Computed properties of Sr2Ti2P2OF2 (I4/mmm)

This crystal was modelled from Sr2Ti2As2OF2 (I4/mmm) by replacing As by P.

How was it computed?
The geometry is from r2SCAN (VASP, 520 eV cutoff) under symmetry constraints. Values from PBEsol (Quantum ESPRESSO), the machine-learned potential SevenNet-0 and BLYP (VASP) follow a separate relaxation.

Computing times, on virtual CPUs of a shared Intel Xeon server
Method | k-points | One run
r2SCAN (VASP) | 8×8×8 | not given
PBEsol (Quantum ESPRESSO) | 8×8×8 | 3.4 min on 8 CPUs
BLYP (VASP) | 8×8×8 | not given
LAK (VASP) | 8×8×8 | not given
SevenNet-0 | n/a | under 1 s on 1 CPU
One run is the wall time to compute the 9-atom cell from scratch, at fixed geometry with those k-points, plus any analysis of its bands, orbitals and charges, which differs between methods.

The formation energy's elemental references include orthorhombic P. The density of states is a broadened average over interpolated bands, and can be 20% or more from the value at the Fermi level itself.

Where are the atoms?
data_Sr2Ti2P2OF2
_symmetry_space_group_name_H-M 'I4/mmm'
_symmetry_Int_Tables_number 139
_cell_length_a 4.006
_cell_length_b 4.006
_cell_length_c 19.141
_cell_angle_alpha 90
_cell_angle_beta 90
_cell_angle_gamma 90
loop_
_atom_site_label
_atom_site_fract_x
_atom_site_fract_y
_atom_site_fract_z
O1 0 0 0.5
F1 0 0.5 0.25
Ti1 0 0.5 0
P1 0 0 0.0885
Sr1 0 0 0.3251

What is known of its stability?
At 0 K, SevenNet-0 finds no imaginary vibration in a supercell of 36 atoms.

What does the calculation predict?
Formation energy (eV/atom): r2SCAN gives −2.658, PBEsol gives −2.484, SevenNet-0 gives −2.415, BLYP gives −2.505
Volume per atom (Å³): r2SCAN gives 17.07, PBEsol gives 16.54, SevenNet-0 gives 16.49, BLYP gives 18.06
Bulk modulus (GPa): SevenNet-0 gives 85
Density of states at E_F (states/eV per atom): r2SCAN gives 0.38, PBEsol gives 0.42, BLYP gives 0.45

It has no band gap in r2SCAN, and the states at the Fermi level are mainly Ti d.